Computed properties of RhInBr6 (C2)

RhInBr6 was derived from RhAlCl6 (C2) by replacing Cl by Br, then replacing Al by In.

How was it computed?
Structure relaxed by HSE06+D3 in the program VASP. Relaxed separately: r2SCAN+D3(BJ) (our DFT code) and the machine-learned potential PET-OMat-S+D3(BJ).

Computing times, on virtual CPUs of a shared AMD EPYC server
Method | k-points | One run
HSE06+D3 (VASP) | 2×2×2 | not given
r2SCAN+D3(BJ) (our DFT code) | 5×5×5 | 69 s on 1 CPU
r2SCAN (GPAW) | 5×5×5 | not given
HSE06+BSE (VASP) | 5×5×4 | not given
PET-OMat-S+D3(BJ) | n/a | under 1 s on 1 CPU
One run is the wall time to compute the 8-atom cell from scratch, at fixed geometry with those k-points, plus any analysis of its bands, orbitals and charges, which differs between methods. Semilocal runs correct the energies, forces and stresses of HSE06+D3 (VASP) for a coarse k-mesh, and a single run's time leaves them out. The time of a method with +BSE in its name includes its semilocal bands and screening, but not the run whose gap it borrows.

The formation energy's elemental references include the Br2 molecule. HSE06+D3 (VASP): In tests on layered crystals, this functional mostly had a layer's own lattice within 1%, but put the layers 2 to 3% too far apart. The HSE06+D3 k-mesh is coarse, which can put its gap about 0.1 eV off.

Where are the atoms?
data_RhInBr6
_symmetry_space_group_name_H-M 'C2'
_symmetry_Int_Tables_number 5
_cell_length_a 6.589
_cell_length_b 11.384
_cell_length_c 6.682
_cell_angle_alpha 90
_cell_angle_beta 108.35
_cell_angle_gamma 90
loop_
_atom_site_label
_atom_site_fract_x
_atom_site_fract_y
_atom_site_fract_z
In1 0 0.9999 0
Br1 0.2187 0.1787 0.2308
Br2 0.2312 0.4844 0.2293
Br3 0.267 0.8371 0.2276
Rh1 0 0.3335 0

What does the calculation predict?
Property | Method and value
Band gap (eV) | HSE06+D3 gives 3.05, r2SCAN+D3(BJ) gives 1.80
Formation energy (eV/atom) | r2SCAN+D3(BJ) gives −1.003, PET-OMat-S+D3(BJ) gives −0.926
Volume per atom (Å³) | HSE06+D3 gives 29.73, r2SCAN+D3(BJ) gives 28.75, PET-OMat-S+D3(BJ) gives 28.76
Bulk modulus (GPa) | PET-OMat-S+D3(BJ) gives 16

In HSE06+D3 the gap is indirect; the valence edge is mainly Br p and Rh d; the conduction edge is mainly Rh d and Br p. Local-orbital LDA in the program SIESTA disagrees on the volume per atom, giving 26.56 Å³. The hybrid LC-ωPBE in the program VASP has no result, as it failed a test of convergence. Excitons were added by the Bethe-Salpeter equation (HSE06+BSE, in VASP), on r2SCAN bands moved rigidly to the gap of HSE06+D3. In tests, such excitons' binding energies lay 10 to 90% above those of published calculations. The ions are held still. In a polar crystal their screening weakens the real binding, at times severalfold if it is well under 1 eV. In HSE06+BSE, the lowest direct exciton's binding energy is 1.79 eV. The binding energy counts from the smallest direct gap, and that exciton is dark or weak.

What is known of its stability?
At 0 K, HSE06+D3 finds no imaginary vibration at the zone centre.